Relaxed structures: LaSbTe

In LaSbTe, every La atom was replaced by Pr or Sm. Each began in the structure of LaSbTe, and the atoms and the lattice relaxed within its symmetry.

PrSbTe (P4/nmm), spin-polarized, relaxed in PBE (VASP):
{"group": "P4/nmm", "origin": 2, "cell": {"a": 4.373, "c": 9.307}, "sites": [["Pr", "2c", 0.25, 0.25, 0.7229], ["Sb", "2a", 0.25, 0.75, 0], ["Te", "2c", 0.25, 0.25, 0.3672]]}

SmSbTe (P4/nmm), held on the lattice of LaSbTe, spin-polarized, relaxed in PBE (VASP):
{"group": "P4/nmm", "origin": 2, "cell": {"a": 4.424, "c": 9.644}, "sites": [["Sb", "2a", 0.25, 0.75, 0], ["Sm", "2c", 0.25, 0.25, 0.7136], ["Te", "2c", 0.25, 0.25, 0.3636]]}
